Relaxed structures: HfZr3CN3

One point defect at a time was put into HfZr3CN3: C vacancy; Zr vacancy (next to 4 C and 2 N); Zr-on-Hf antisite. The perfect cell has 32 atoms. Its lattice was held, and the atoms relaxed.

A neutral C vacancy in HfZr3CN3 (P4mm), 32-atom cell, relaxed in r2SCAN:
{"group": "I4mm", "cell": {"a": 6.51, "c": 18.411}, "sites": [["C", "2a", 0, 0, 0.2512], ["C", "4b", 0, 0.5, 0.2514], ["Hf", "2a", 0, 0, 0.3754], ["Hf", "2a", 0, 0, 0.8783], ["Hf", "4b", 0, 0.5, 0.3709], ["N", "2a", 0, 0, 0.4989], ["N", "2a", 0, 0, 0.9975], ["N", "4b", 0, 0.5, 0.4981], ["N", "8c", 0.2494, 0.2494, 0.1234], ["N", "8c", 0.2499, 0.2499, 0.3772], ["Zr", "2a", 0, 0, 0.1241], ["Zr", "2a", 0, 0, 0.6211], ["Zr", "4b", 0, 0.5, 0.1291], ["Zr", "8c", 0.2458, 0.2458, 0.2497], ["Zr", "8c", 0.2494, 0.2494, 0.5005]]}

A neutral C vacancy in HfZr3CN3 (P4mm), 32-atom cell, relaxed in PBEsol:
{"group": "I4mm", "cell": {"a": 6.462, "c": 18.282}, "sites": [["C", "2a", 0, 0, 0.2509], ["C", "4b", 0, 0.5, 0.2512], ["Hf", "2a", 0, 0, 0.3759], ["Hf", "2a", 0, 0, 0.8791], ["Hf", "4b", 0, 0.5, 0.3717], ["N", "2a", 0, 0, 0.4991], ["N", "2a", 0, 0, 0.9978], ["N", "4b", 0, 0.5, 0.4984], ["N", "8c", 0.2495, 0.2495, 0.8765], ["N", "8c", 0.2499, 0.2499, 0.6241], ["Zr", "2a", 0, 0, 0.1236], ["Zr", "2a", 0, 0, 0.6203], ["Zr", "4b", 0, 0.5, 0.1282], ["Zr", "8c", 0.2453, 0.2453, 0.2497], ["Zr", "8c", 0.2495, 0.2495, 0.5005]]}

A neutral Zr vacancy (next to 4 C and 2 N) in HfZr3CN3 (P4mm), 32-atom cell, relaxed in r2SCAN:
{"group": "I4mm", "cell": {"a": 6.51, "c": 18.411}, "sites": [["C", "8c", 0.2456, 0.2456, 0.5014], ["Hf", "8c", 0.2442, 0.2442, 0.1192], ["N", "2a", 0, 0, 0.1335], ["N", "2a", 0, 0, 0.3748], ["N", "2a", 0, 0, 0.6257], ["N", "2a", 0, 0, 0.8654], ["N", "4b", 0, 0.5, 0.1271], ["N", "4b", 0, 0.5, 0.374], ["N", "8c", 0.2499, 0.2499, 0.7483], ["Zr", "2a", 0, 0, 0.2535], ["Zr", "2a", 0, 0, 0.5003], ["Zr", "2a", 0, 0, 0.7465], ["Zr", "4b", 0, 0.5, 0.251], ["Zr", "4b", 0, 0.5, 0.4995], ["Zr", "8c", 0.2448, 0.2448, 0.8805]]}

A neutral Zr vacancy (next to 4 C and 2 N) in HfZr3CN3 (P4mm), 32-atom cell, relaxed in PBEsol:
{"group": "I4mm", "cell": {"a": 6.462, "c": 18.282}, "sites": [["C", "8c", 0.2464, 0.2464, 0.5011], ["Hf", "8c", 0.2445, 0.2445, 0.1202], ["N", "2a", 0, 0, 0.133], ["N", "2a", 0, 0, 0.3753], ["N", "2a", 0, 0, 0.6253], ["N", "2a", 0, 0, 0.8662], ["N", "4b", 0, 0.5, 0.1268], ["N", "4b", 0, 0.5, 0.3743], ["N", "8c", 0.2499, 0.2499, 0.7485], ["Zr", "2a", 0, 0, 0.2537], ["Zr", "2a", 0, 0, 0.5002], ["Zr", "2a", 0, 0, 0.7465], ["Zr", "4b", 0, 0.5, 0.2509], ["Zr", "4b", 0, 0.5, 0.4996], ["Zr", "8c", 0.2451, 0.2451, 0.8795]]}

A neutral Zr-on-Hf antisite in HfZr3CN3 (P4mm), 32-atom cell, relaxed in r2SCAN:
{"group": "I4mm", "cell": {"a": 6.51, "c": 18.411}, "sites": [["C", "2a", 0, 0, 0.2512], ["C", "2a", 0, 0, 0.75], ["C", "4b", 0, 0.5, 0.2515], ["Hf", "2a", 0, 0, 0.3733], ["Hf", "4b", 0, 0.5, 0.3733], ["N", "2a", 0, 0, 0.0001], ["N", "2a", 0, 0, 0.4984], ["N", "4b", 0, 0.5, 0.498], ["N", "8c", 0.2465, 0.2465, 0.3764], ["N", "8c", 0.2498, 0.2498, 0.624], ["Zr", "2a", 0, 0, 0.1262], ["Zr", "2a", 0, 0, 0.6264], ["Zr", "2a", 0, 0, 0.874], ["Zr", "4b", 0, 0.5, 0.1262], ["Zr", "8c", 0.2491, 0.2491, 0.0004], ["Zr", "8c", 0.2497, 0.2497, 0.7498]]}

A neutral Zr-on-Hf antisite in HfZr3CN3 (P4mm), 32-atom cell, relaxed in PBEsol:
{"group": "I4mm", "cell": {"a": 6.462, "c": 18.282}, "sites": [["C", "2a", 0, 0, 0.2509], ["C", "2a", 0, 0, 0.75], ["C", "4b", 0, 0.5, 0.2512], ["Hf", "2a", 0, 0, 0.3739], ["Hf", "4b", 0, 0.5, 0.3739], ["N", "2a", 0, 0, 0.0001], ["N", "2a", 0, 0, 0.4986], ["N", "4b", 0, 0.5, 0.4983], ["N", "8c", 0.2472, 0.2472, 0.3761], ["N", "8c", 0.2499, 0.2499, 0.6243], ["Zr", "2a", 0, 0, 0.1258], ["Zr", "2a", 0, 0, 0.6258], ["Zr", "2a", 0, 0, 0.8745], ["Zr", "4b", 0, 0.5, 0.1257], ["Zr", "8c", 0.2494, 0.2494, 0.0003], ["Zr", "8c", 0.2498, 0.2498, 0.7498]]}
